Relaxed structures: Al3Ga4N4P3

A uniaxial stress strained Al3Ga4N4P3 along [010]. Positive strain is tensile. Indices refer to the conventional cell of the ordered crystal (Imm2). The atoms and the rest of the lattice relaxed, so that the only stress is the imposed one.

Al3Ga4N4P3 (Imm2), +1.5% uniaxial strain along [010], relaxed in r2SCAN+rVV10 (VASP):
{"group": "Imm2", "cell": {"a": 3.476, "b": 3.53, "c": 33.376}, "sites": [["Al", "2b", 0, 0.5, 0.1609], ["Al", "2b", 0, 0.5, 0.4236], ["Al", "2b", 0, 0.5, 0.8353], ["Ga", "2b", 0, 0.5, 0.0115], ["Ga", "2b", 0, 0.5, 0.2776], ["Ga", "2b", 0, 0.5, 0.5735], ["Ga", "2b", 0, 0.5, 0.7186], ["N", "2a", 0, 0, 0.0422], ["N", "2a", 0, 0, 0.1886], ["N", "2a", 0, 0, 0.3072], ["N", "2a", 0, 0, 0.7478], ["P", "2a", 0, 0, 0.4673], ["P", "2a", 0, 0, 0.6167], ["P", "2a", 0, 0, 0.8791]]}

Al3Ga4N4P3 (Imm2), +1.5% uniaxial strain along [010], relaxed in rev-vdW-DF2 (VASP):
{"group": "Imm2", "cell": {"a": 3.492, "b": 3.547, "c": 33.714}, "sites": [["Al", "2a", 0, 0, 0.1606], ["Al", "2a", 0, 0, 0.4236], ["Al", "2a", 0, 0, 0.8357], ["Ga", "2a", 0, 0, 0.0114], ["Ga", "2a", 0, 0, 0.2778], ["Ga", "2a", 0, 0, 0.5735], ["Ga", "2a", 0, 0, 0.7184], ["N", "2b", 0, 0.5, 0.0421], ["N", "2b", 0, 0.5, 0.1883], ["N", "2b", 0, 0.5, 0.3076], ["N", "2b", 0, 0.5, 0.7479], ["P", "2b", 0, 0.5, 0.4671], ["P", "2b", 0, 0.5, 0.6166], ["P", "2b", 0, 0.5, 0.8793]]}

Al3Ga4N4P3 (Imm2), +3% uniaxial strain along [010], relaxed in r2SCAN+rVV10 (VASP):
{"group": "Imm2", "cell": {"a": 3.478, "b": 3.582, "c": 33.071}, "sites": [["Al", "2b", 0, 0.5, 0.1614], ["Al", "2b", 0, 0.5, 0.4236], ["Al", "2b", 0, 0.5, 0.835], ["Ga", "2b", 0, 0.5, 0.0119], ["Ga", "2b", 0, 0.5, 0.2775], ["Ga", "2b", 0, 0.5, 0.5739], ["Ga", "2b", 0, 0.5, 0.7187], ["N", "2a", 0, 0, 0.0423], ["N", "2a", 0, 0, 0.1887], ["N", "2a", 0, 0, 0.3067], ["N", "2a", 0, 0, 0.7476], ["P", "2a", 0, 0, 0.4672], ["P", "2a", 0, 0, 0.6168], ["P", "2a", 0, 0, 0.8786]]}

Al3Ga4N4P3 (Imm2), +3% uniaxial strain along [010], relaxed in rev-vdW-DF2 (VASP):
{"group": "Imm2", "cell": {"a": 3.494, "b": 3.599, "c": 33.42}, "sites": [["Al", "2a", 0, 0, 0.1611], ["Al", "2a", 0, 0, 0.4236], ["Al", "2a", 0, 0, 0.8354], ["Ga", "2a", 0, 0, 0.0117], ["Ga", "2a", 0, 0, 0.2778], ["Ga", "2a", 0, 0, 0.5738], ["Ga", "2a", 0, 0, 0.7186], ["N", "2b", 0, 0.5, 0.0422], ["N", "2b", 0, 0.5, 0.1884], ["N", "2b", 0, 0.5, 0.3072], ["N", "2b", 0, 0.5, 0.7477], ["P", "2b", 0, 0.5, 0.467], ["P", "2b", 0, 0.5, 0.6167], ["P", "2b", 0, 0.5, 0.8789]]}

Al3Ga4N4P3 (Imm2), +4.5% uniaxial strain along [010], relaxed in r2SCAN+rVV10 (VASP):
{"group": "Imm2", "cell": {"a": 3.479, "b": 3.634, "c": 32.761}, "sites": [["Al", "2b", 0, 0.5, 0.1619], ["Al", "2b", 0, 0.5, 0.4236], ["Al", "2b", 0, 0.5, 0.8348], ["Ga", "2b", 0, 0.5, 0.0121], ["Ga", "2b", 0, 0.5, 0.2776], ["Ga", "2b", 0, 0.5, 0.574], ["Ga", "2b", 0, 0.5, 0.7189], ["N", "2a", 0, 0, 0.0423], ["N", "2a", 0, 0, 0.1889], ["N", "2a", 0, 0, 0.3064], ["N", "2a", 0, 0, 0.7475], ["P", "2a", 0, 0, 0.467], ["P", "2a", 0, 0, 0.6168], ["P", "2a", 0, 0, 0.8782]]}

Al3Ga4N4P3 (Imm2), +4.5% uniaxial strain along [010], relaxed in rev-vdW-DF2 (VASP):
{"group": "Imm2", "cell": {"a": 3.494, "b": 3.652, "c": 33.122}, "sites": [["Al", "2b", 0, 0.5, 0.1616], ["Al", "2b", 0, 0.5, 0.4237], ["Al", "2b", 0, 0.5, 0.8352], ["Ga", "2b", 0, 0.5, 0.0119], ["Ga", "2b", 0, 0.5, 0.2777], ["Ga", "2b", 0, 0.5, 0.5741], ["Ga", "2b", 0, 0.5, 0.7187], ["N", "2a", 0, 0, 0.0422], ["N", "2a", 0, 0, 0.1885], ["N", "2a", 0, 0, 0.3069], ["N", "2a", 0, 0, 0.7475], ["P", "2a", 0, 0, 0.4668], ["P", "2a", 0, 0, 0.6168], ["P", "2a", 0, 0, 0.8784]]}

Al3Ga4N4P3 (Imm2), +4.5% uniaxial strain along [010], other dimensions held, relaxed in r2SCAN+rVV10 (VASP):
{"group": "Imm2", "cell": {"a": 3.475, "b": 3.634, "c": 33.67}, "sites": [["Al", "2b", 0, 0.5, 0.1611], ["Al", "2b", 0, 0.5, 0.4239], ["Al", "2b", 0, 0.5, 0.8356], ["Ga", "2b", 0, 0.5, 0.0117], ["Ga", "2b", 0, 0.5, 0.2777], ["Ga", "2b", 0, 0.5, 0.5739], ["Ga", "2b", 0, 0.5, 0.7187], ["N", "2a", 0, 0, 0.0422], ["N", "2a", 0, 0, 0.1885], ["N", "2a", 0, 0, 0.3071], ["N", "2a", 0, 0, 0.7476], ["P", "2a", 0, 0, 0.4669], ["P", "2a", 0, 0, 0.6165], ["P", "2a", 0, 0, 0.8788]]}

Al3Ga4N4P3 (Imm2), +4.5% uniaxial strain along [010], other dimensions held, relaxed in rev-vdW-DF2 (VASP):
{"group": "Imm2", "cell": {"a": 3.491, "b": 3.652, "c": 34.008}, "sites": [["Al", "2b", 0, 0.5, 0.1608], ["Al", "2b", 0, 0.5, 0.4238], ["Al", "2b", 0, 0.5, 0.836], ["Ga", "2b", 0, 0.5, 0.0115], ["Ga", "2b", 0, 0.5, 0.2779], ["Ga", "2b", 0, 0.5, 0.5739], ["Ga", "2b", 0, 0.5, 0.7185], ["N", "2a", 0, 0, 0.0421], ["N", "2a", 0, 0, 0.1882], ["N", "2a", 0, 0, 0.3076], ["N", "2a", 0, 0, 0.7477], ["P", "2a", 0, 0, 0.4667], ["P", "2a", 0, 0, 0.6164], ["P", "2a", 0, 0, 0.879]]}
